Computed properties of ScNiCu (Imma)

ScNiCu was derived from MgNiCu (Imma) by replacing Mg by Sc.

r2SCAN: meta-GGA DFT (our DFT code), gave the structure
PBEsol: plane-wave DFT (our DFT code), relaxed for itself

Computing times, on virtual CPUs of a shared Intel Xeon server
Method | k-points | One run
r2SCAN (our DFT code) | 10×10×10 | 3.1 min on 2 CPUs
PBEsol (our DFT code) | 10×10×10 | 4.1 min on 1 CPU
TM (VASP) | 10×10×10 | not given
r2SCAN+rVV10 (our DFT code) | 10×10×10 | 2.9 min on 1 CPU
HSE06 (our DFT code) | 8×8×8 | 4.1 min on 6 CPUs
One run is the wall time to compute the 6-atom cell from scratch, at fixed geometry with those k-points, plus any analysis of its bands, orbitals and charges, which differs between methods.

The properties listed below are for a state with no moment on Ni. The plasma energy is the unscreened one, from the bands' slopes on the Fermi surface, which was sampled on a fine grid of its own, and not on the k-mesh. It is not the plasmon's energy, which is shifted by transitions between bands. Among metals that have been measured, Drude fits to optical data mostly come within 10% of such values for simple and noble metals. They are up to about 40% lower for transition metals and their compounds, and lower still for strongly correlated ones. The mean over directions is a root mean square. The resistivity is only the part that phonons cause in a perfect, ordered crystal, by the Boltzmann equation with harmonic phonons and no thermal expansion. In tests, half of 74 compounds measured 1.1 to 2 times r2SCAN's value, or 1.2 to 2.1 times PBEsol's, in part from their defects. A quarter measured more, carbides often several times as much, and a few about a third less than was computed. The mean over directions is the inverse of the mean conductivity, and is near a polycrystal's value.

data_ScNiCu
_symmetry_space_group_name_H-M 'Imma'
_symmetry_Int_Tables_number 74
_cell_length_a 4.871
_cell_length_b 4.99
_cell_length_c 6.924
_cell_angle_alpha 90
_cell_angle_beta 90
_cell_angle_gamma 90
loop_
_atom_site_label
_atom_site_fract_x
_atom_site_fract_y
_atom_site_fract_z
Sc1 0 0.25 0.3729
Ni1 0 0 0
Cu1 0.25 0.25 0.75

Property | Method and value
Formation energy (eV/atom) | r2SCAN gives −0.366, PBEsol gives −0.387
Volume per atom (Å³) | r2SCAN gives 14.02, PBEsol gives 13.76
Resistivity from phonons at 300 K (mean over directions), in μΩ cm | r2SCAN gives 23.2, PBEsol gives 23.0
Drude plasma energy (mean over directions), in eV | r2SCAN gives 4.06, PBEsol gives 3.91

It has no band gap in r2SCAN, and the states at the Fermi level are mainly Sc d and Ni d. It has none in HSE06 either.

At 0 K, r2SCAN finds no imaginary vibration in a supercell of 384 atoms.